Computed properties of K4Cd4As2BiSb (I4mm)

This crystal was derived from K2Mg2AsBi (P4mm) by replacing 50% of the Bi by Sb in an ordered pattern, then replacing Mg by Cd.

The geometry is from r2SCAN (our DFT code, 500 eV cutoff) under symmetry constraints. Values from the hybrid HSE06 (our DFT code), PBEsol (our DFT code) and r2SCAN+SOC (our DFT code) follow a separate relaxation.

Computing times, on virtual CPUs of a shared AMD EPYC server
Method | k-points | One run
r2SCAN (our DFT code) | 4×4×4 | 89 s on 1 CPU
r2SCAN (GPAW) | 4×4×4 | not given
PBEsol (our DFT code) | 4×4×4 | 62 s on 1 CPU
r2SCAN+SOC (our DFT code) | 4×4×4 | 1.7 min on 2 CPUs
OFR2 (VASP) | 4×4×4 | not given
r2SCANh (VASP) | 3×3×3 | not given
HSE06 (our DFT code) | 3×3×3 | 83 s on 2 CPUs
One run is the wall time to compute the 12-atom cell from scratch, at fixed geometry with those k-points, plus any analysis of its bands, orbitals and charges, which differs between methods. Semilocal runs correct the energies, forces and stresses of HSE06 (our DFT code) for a coarse k-mesh, and a single run's time leaves them out.

The HSE06 k-mesh is coarse, which can put its gap about 0.1 eV off.

data_K4Cd4As2BiSb
_symmetry_space_group_name_H-M 'I4mm'
_symmetry_Int_Tables_number 107
_cell_length_a 6.667
_cell_length_b 6.667
_cell_length_c 16.344
_cell_angle_alpha 90
_cell_angle_beta 90
_cell_angle_gamma 90
loop_
_atom_site_label
_atom_site_fract_x
_atom_site_fract_y
_atom_site_fract_z
Cd1 0.2492 0.2492 0.3322
K1 0 0 0.9969
K2 0 0 0.4947
K3 0 0.5 0.1499
As1 0 0.5 0.4302
Sb1 0 0 0.2235
Bi1 0 0 0.7189

Property | r2SCAN | HSE06 | PBEsol | r2SCAN+SOC
Band gap (eV) | 0.43 | 0.56 | 0.02 | 0.16
Formation energy (eV/atom) | −0.503 | −0.461 | −0.371 | −0.499
Volume per atom (Å³) | 30.27 | 30.56 | 29.36 | 30.25
Bulk modulus (GPa) | n/a | n/a | 25 | n/a
Harmonic-mean electron mass (m_e) | 0.187 | 0.078 | n/a | n/a
Harmonic-mean hole mass (m_e) | n/a | 0.17 | n/a | n/a

In r2SCAN the gap is direct; the valence edge is mainly As p, Bi p and Sb p; the conduction edge is mainly Cd s. The hybrid r2SCANh in the program VASP disagrees on the band gap, giving 0.83 eV.

At 0 K, PBEsol finds no imaginary vibration at the zone centre.